Magnetic moments of Bi3MnWO9 (P21)

The starting structure is that of Bi3TiNbO9 (P21), with Ti replaced by Mn, and Nb replaced by W.

VASP relaxed the atoms and the lattice in PBE+U, with PBE PAW potentials (O, Mn_pv, W_sv, Bi), a 520 eV cutoff, Gaussian smearing of 0.05 eV, U = 3.9 eV on Mn d, U = 6.2 eV on W d and 4×4×2 k-points along the computed cell's own vectors. r2SCAN was run once at that geometry, with no U, from the same starting spins. The spins are collinear and spin–orbit coupling is left out, so no moment has an orbital part. An atom's moment is the part within a sphere round it, so the atoms' moments needn't add up to the cell's. In a test, such moments on V to Ni lay typically 0.2 to 0.4 μB from measured ordered moments. In a test, a search of spin orders like the one below ended with antiparallel spins for three in four known antiferromagnets, and with parallel ones for seven in eight ferromagnets.

Computing times, on virtual CPUs of a shared Intel Xeon server
Method | k-points | Work | Runs | Total CPU time
PBE+U (VASP) | 4×4×2 | 1 cell of 28 atoms, relaxed | 3 | 1.7 h
r2SCAN (VASP) | 4×4×2 | 1 cell of 28 atoms, fixed geometry | 1 | 89 min
A total includes any relaxation, mostly from another method's geometry, and further runs for band edges, spin states, other properties or references, whose cells and meshes can differ.

The PBE+U formation energy is against the pure elements, each relaxed by the same method but with no U on Mn or W. It includes the fitted corrections of Wang et al. (2021) that the Materials Project uses: −0.687 eV for each O, −1.668 eV for each Mn and −4.438 eV for each W. In a test on known compounds, such values lay typically 0.05 eV per atom from measured enthalpies, and over 0.18 in one case of ten. It doesn't show whether the crystal is stable against other compounds.

The crystal is monoclinic (P21). Its 28-atom cell in extended XYZ format, in Å:
28
Lattice="5.5735 0 0.0558 0 5.6188 0 -2.5923 0 12.4767" pbc="T T T"
O 1.018 0.387 3.868
O -1.635 0.27 8.627
O 1.963 3.197 8.664
O 4.616 3.08 3.906
O 1.85 0.52 0.081
O 1.131 3.329 12.452
O -0.255 1.702 1.497
O 2.871 1.573 11.023
O 3.236 4.511 11.035
O 0.11 4.383 1.51
O 2.567 2.127 2.19
O -0.194 2.015 10.347
O 0.414 4.937 10.342
O 3.175 4.824 2.185
O 2.86 1.308 6.219
O 0.028 1.31 6.262
O 0.121 4.117 6.314
O 2.953 4.12 6.271
Mn 1.399 0.332 2.059
Mn 1.583 3.141 10.474
W -1.166 0.355 10.391
W 4.147 3.165 2.141
Bi 4.224 0.055 0.07
Bi -1.243 2.865 12.462
Bi 4.465 5.442 5.061
Bi 1.601 5.227 7.583
Bi -1.484 2.633 7.472
Bi 1.381 2.418 4.949

Spin moments in μB, in the same order of atoms:
PBE+U: −0.06 0.00 −0.06 0.00 −0.03 −0.03 0.00 0.00 0.00 0.00 0.00 0.00 0.00 0.00 0.00 −0.01 0.00 −0.01 3.88 3.88 0.07 0.07 0.01 0.01 0.01 0.01 0.01 0.01
r2SCAN: −0.01 0.00 −0.01 0.00 −0.01 −0.01 0.02 0.02 0.02 0.02 0.01 0.02 0.01 0.02 0.00 0.00 0.00 0.00 3.72 3.72 0.08 0.08 0.01 0.01 0.01 0.01 0.01 0.01

Net spin moment of the 28-atom cell: PBE+U gives 8.00 μB, r2SCAN gives 8.01 μB
Formation energy: PBE+U gives −1.902 eV/atom
Volume: PBE+U gives 13.98 Å³ per atom

In PBE+U the state given has parallel spins, and a gap at the computed k-points. Its spins started with sizes of 5 μB on Mn and 0.6 μB on W. The crystal was first relaxed from a start with parallel spins, and one other pattern of signs was then tried at that geometry. The first state is the one given. The other had antiparallel spins that cancel, and lay within 1 meV per atom of Mn of it, above or below. So small a difference leaves the true order open. The relaxation kept the symmetry of the atoms and their starting spins. Any distortions of under 0.02 Å were then averaged out.